Relaxed structures: AgIn

Biaxial strain was applied to AgIn in the (0001) plane. Positive strain is tensile. The atoms and the rest of the lattice relaxed, so that the only stress is the imposed one.

AgIn (P-6m2), relaxed in r2SCAN+rVV10 (VASP):
{"group": "P-6m2", "cell": {"a": 3.178, "c": 4.619}, "sites": [["Ag", "1a", 0, 0, 0], ["In", "1d", "1/3", "2/3", 0.5]]}

AgIn (P-6m2), +1.5% biaxial strain in the (0001) plane, relaxed in PBEsol (VASP):
{"group": "P-6m2", "cell": {"a": 3.212, "c": 4.532}, "sites": [["Ag", "1a", 0, 0, 0], ["In", "1d", "1/3", "2/3", 0.5]]}

AgIn (P-6m2), +1.5% biaxial strain in the (0001) plane, relaxed in r2SCAN+rVV10 (VASP):
{"group": "P-6m2", "cell": {"a": 3.225, "c": 4.57}, "sites": [["Ag", "1a", 0, 0, 0], ["In", "1d", "1/3", "2/3", 0.5]]}

AgIn (P-6m2), +1.5% biaxial strain in the (0001) plane, relaxed in PBE (CP2K):
{"group": "P-6m2", "cell": {"a": 3.296, "c": 4.635}, "sites": [["Ag", "1a", 0, 0, 0], ["In", "1d", "1/3", "2/3", 0.5]]}

AgIn (P-6m2), +3% biaxial strain in the (0001) plane, relaxed in PBEsol (VASP):
{"group": "P-6m2", "cell": {"a": 3.26, "c": 4.469}, "sites": [["Ag", "1a", 0, 0, 0], ["In", "1d", "1/3", "2/3", 0.5]]}

AgIn (P-6m2), +3% biaxial strain in the (0001) plane, relaxed in r2SCAN+rVV10 (VASP):
{"group": "P-6m2", "cell": {"a": 3.273, "c": 4.511}, "sites": [["Ag", "1a", 0, 0, 0], ["In", "1d", "1/3", "2/3", 0.5]]}

AgIn (P-6m2), +3% biaxial strain in the (0001) plane, relaxed in PBE (CP2K):
{"group": "P-6m2", "cell": {"a": 3.345, "c": 4.58}, "sites": [["Ag", "1a", 0, 0, 0], ["In", "1d", "1/3", "2/3", 0.5]]}

AgIn (P-6m2), +4.5% biaxial strain in the (0001) plane, relaxed in PBEsol (VASP):
{"group": "P-6m2", "cell": {"a": 3.307, "c": 4.397}, "sites": [["Ag", "1a", 0, 0, 0], ["In", "1d", "1/3", "2/3", 0.5]]}

AgIn (P-6m2), +4.5% biaxial strain in the (0001) plane, relaxed in r2SCAN+rVV10 (VASP):
{"group": "P-6m2", "cell": {"a": 3.32, "c": 4.432}, "sites": [["Ag", "1a", 0, 0, 0], ["In", "1d", "1/3", "2/3", 0.5]]}

AgIn (P-6m2), +4.5% biaxial strain in the (0001) plane, relaxed in PBE (CP2K):
{"group": "P-6m2", "cell": {"a": 3.394, "c": 4.51}, "sites": [["Ag", "1a", 0, 0, 0], ["In", "1d", "1/3", "2/3", 0.5]]}

AgIn (P-6m2), +4.5% biaxial strain in the (0001) plane, other dimensions held, relaxed in PBEsol (VASP):
{"group": "P-6m2", "cell": {"a": 3.307, "c": 4.584}, "sites": [["Ag", "1a", 0, 0, 0], ["In", "1d", "1/3", "2/3", 0.5]]}

AgIn (P-6m2), +4.5% biaxial strain in the (0001) plane, other dimensions held, relaxed in r2SCAN+rVV10 (VASP):
{"group": "P-6m2", "cell": {"a": 3.32, "c": 4.619}, "sites": [["Ag", "1a", 0, 0, 0], ["In", "1d", "1/3", "2/3", 0.5]]}

AgIn (P-6m2), +4.5% biaxial strain in the (0001) plane, other dimensions held, relaxed in PBE (CP2K):
{"group": "P-6m2", "cell": {"a": 3.394, "c": 4.694}, "sites": [["Ag", "1a", 0, 0, 0], ["In", "1d", "1/3", "2/3", 0.5]]}
